Relaxed structures: Mo4SSe3Te4

In Mo4SSe3Te4, one Te atom in 12 (site 3 of 4) was replaced by Sb, I or Bi. All runs used one cell of 36 atoms, in which the atoms and the lattice relaxed.

Mo4SSe3Te4 (P3m1), relaxed in PBE+D3(BJ) (VASP):
{"group": "P3m1", "cell": {"a": 3.368, "c": 26.302}, "sites": [["Mo", "1a", 0, 0, 0.3725], ["Mo", "1a", 0, 0, 0.8764], ["Mo", "1b", "1/3", "2/3", 0.1427], ["Mo", "1b", "1/3", "2/3", 0.6108], ["S", "1a", 0, 0, 0.1982], ["Se", "1a", 0, 0, 0.5488], ["Se", "1b", "1/3", "2/3", 0.31], ["Se", "1b", "1/3", "2/3", 0.4351], ["Te", "1a", 0, 0, 0.0707], ["Te", "1a", 0, 0, 0.6823], ["Te", "1b", "1/3", "2/3", 0.8052], ["Te", "1b", "1/3", "2/3", 0.9474]]}

Sb substituting for Te (site 3 of 4) in Mo4SSe3Te4 (P3m1), 1 in 12, spin-polarized, relaxed in PBE+D3(BJ) (VASP):
{"group": "P31m", "cell": {"a": 5.824, "c": 26.17}, "sites": [["Mo", "1a", 0, 0, 0.3727], ["Mo", "1a", 0, 0, 0.8757], ["Mo", "2b", "1/3", "2/3", 0.3727], ["Mo", "2b", "1/3", "2/3", 0.8761], ["Mo", "3c", 0, 0.6667, 0.1434], ["Mo", "3c", 0, 0.6694, 0.6098], ["S", "1a", 0, 0, 0.199], ["S", "2b", "1/3", "2/3", 0.199], ["Sb", "1a", 0, 0, 0.686], ["Se", "1a", 0, 0, 0.5479], ["Se", "2b", "1/3", "2/3", 0.5482], ["Se", "3c", 0, 0.6666, 0.4355], ["Se", "3c", 0, 0.6667, 0.3099], ["Te", "1a", 0, 0, 0.0708], ["Te", "2b", "1/3", "2/3", 0.0708], ["Te", "2b", "1/3", "2/3", 0.6821], ["Te", "3c", 0, 0.6664, 0.8041], ["Te", "3c", 0, 0.6671, 0.9473]]}

I substituting for Te (site 3 of 4) in Mo4SSe3Te4 (P3m1), 1 in 12, spin-polarized, relaxed in PBE+D3(BJ) (VASP):
{"group": "P31m", "cell": {"a": 5.83, "c": 26.294}, "sites": [["I", "1a", 0, 0, 0.6837], ["Mo", "1a", 0, 0, 0.3724], ["Mo", "1a", 0, 0, 0.8763], ["Mo", "2b", "1/3", "2/3", 0.3725], ["Mo", "2b", "1/3", "2/3", 0.8762], ["Mo", "3c", 0, 0.6622, 0.6106], ["Mo", "3c", 0, 0.6667, 0.1427], ["S", "1a", 0, 0, 0.1983], ["S", "2b", "1/3", "2/3", 0.1982], ["Se", "1a", 0, 0, 0.5492], ["Se", "2b", "1/3", "2/3", 0.5481], ["Se", "3c", 0, 0.6666, 0.3098], ["Se", "3c", 0, 0.6668, 0.435], ["Te", "1a", 0, 0, 0.0706], ["Te", "2b", "1/3", "2/3", 0.0706], ["Te", "2b", "1/3", "2/3", 0.6836], ["Te", "3c", 0, 0.6665, 0.9474], ["Te", "3c", 0, 0.6668, 0.805]]}

Bi substituting for Te (site 3 of 4) in Mo4SSe3Te4 (P3m1), 1 in 12, spin-polarized, relaxed in PBE+D3(BJ) (VASP):
{"group": "P31m", "cell": {"a": 5.824, "c": 26.322}, "sites": [["Bi", "1a", 0, 0, 0.6888], ["Mo", "1a", 0, 0, 0.3717], ["Mo", "1a", 0, 0, 0.8775], ["Mo", "2b", "1/3", "2/3", 0.3717], ["Mo", "2b", "1/3", "2/3", 0.878], ["Mo", "3c", 0, 0.6659, 0.6077], ["Mo", "3c", 0, 0.6666, 0.1438], ["S", "1a", 0, 0, 0.1991], ["S", "2b", "1/3", "2/3", 0.1991], ["Se", "1a", 0, 0, 0.547], ["Se", "2b", "1/3", "2/3", 0.546], ["Se", "3c", 0, 0.6666, 0.3093], ["Se", "3c", 0, 0.6667, 0.4343], ["Te", "1a", 0, 0, 0.0716], ["Te", "2b", "1/3", "2/3", 0.0716], ["Te", "2b", "1/3", "2/3", 0.6802], ["Te", "3c", 0, 0.6653, 0.8065], ["Te", "3c", 0, 0.6673, 0.9488]]}
